Cubic Mn4Pd4BiSb3 from first principles

This crystal was derived from MnRhSb (F-43m) by replacing 25% of the Sb by Bi in an ordered pattern, then replacing Rh by Pd.

PBEsol: plane-wave DFT (our DFT code), gave the structure
HSE06: hybrid DFT (our DFT code), relaxed for itself
PET-OMat-S: machine-learned potential, relaxed for itself

Computing times, on virtual CPUs of a shared AMD EPYC server
Method | k-points | One run
PBEsol (our DFT code) | 5×5×5 | 79 s on 1 CPU
r2SCAN (our DFT code) | 5×5×5 | 60 s on 1 CPU
TM (VASP) | 5×5×5 | not given
HSE06 (our DFT code) | 5×5×5 | 65 s on 16 CPUs
PET-OMat-S | n/a | under 1 s on 1 CPU
PBEsol+DMFT (w2dynamics) | 6×6×6 | not given
One run is the wall time to compute the 12-atom cell from scratch, at fixed geometry with those k-points, plus any analysis of its bands, orbitals and charges, which differs between methods. DMFT's k-points and times are for primitive cells, which can have fewer atoms, and one run covers its bands and all the iterations of its loop.

The formation energy's elemental references include antiferromagnetic fcc Mn. HSE06 tends to make a metal's bands too wide and its moments too large, so a GGA is often nearer to measurement. Bulk Mn4Pd4BiSb3 was computed with parallel spins. At its relaxed geometry under PBEsol, the lower of two antiparallel starts ends about 100 meV per magnetic atom higher, and no other order was tried.

The crystal is cubic (P-43m). Its primitive cell in fractional coordinates:
a, b, c = 6.161, 6.161, 6.161 Å; α, β, γ = 90°, 90°, 90°
Mn 0 0 0
Mn 0 0.5 0.5
Mn 0.5 0 0.5
Mn 0.5 0.5 0
Pd 0.7551 0.7551 0.7551
Pd 0.7551 0.2449 0.2449
Pd 0.2449 0.7551 0.2449
Pd 0.2449 0.2449 0.7551
Bi 0.5 0.5 0.5
Sb 0.5 0 0
Sb 0 0.5 0
Sb 0 0 0.5

At 0 K, PBEsol finds no imaginary vibration at the zone centre.

Formation energy (eV/atom): PBEsol gives −0.147, HSE06 gives −0.596, PET-OMat-S gives −0.220
Spin moment per atom (μB): PBEsol gives 1.35, HSE06 gives 1.43
Volume per atom (Å³): PBEsol gives 19.49, HSE06 gives 20.56, PET-OMat-S gives 20.42
Bulk modulus (GPa): PBEsol gives 106, PET-OMat-S gives 91

It has no band gap in PBEsol. It has none in HSE06 either. Dynamical mean-field theory (PBEsol+DMFT in w2dynamics; U = 6 eV and J = 0.76 eV on Mn d; U = 5.1 eV and J = 0.7 eV on Pd d; a static U of 2 eV on Sb p) describes the paramagnet at 600 K. Such results depend on U and J, and some true Mott insulators stay metals. The paramagnet is a bad metal, in which d electrons of Mn scatter too strongly to form quasiparticles, so it has no mass enhancement. It has unscreened d moments of up to 4.0 μB.